Relaxed structures: Cd8SnSiGe2

In Cd8SnSiGe2, every Cd atom was replaced by Mg, Zn or Pb. Each began in the structure of Cd8SnSiGe2, and the atoms and the lattice relaxed within its symmetry.

Cd8SnSiGe2 (I4/mmm), unstable to distortion according to a learned potential, relaxed in LDA:
{"group": "I4/mmm", "cell": {"a": 6.572, "c": 12.395}, "sites": [["Cd", "16m", 0.2382, 0.2382, 0.127], ["Ge", "4d", 0, 0.5, 0.25], ["Si", "2a", 0, 0, 0], ["Sn", "2b", 0, 0, 0.5]]}
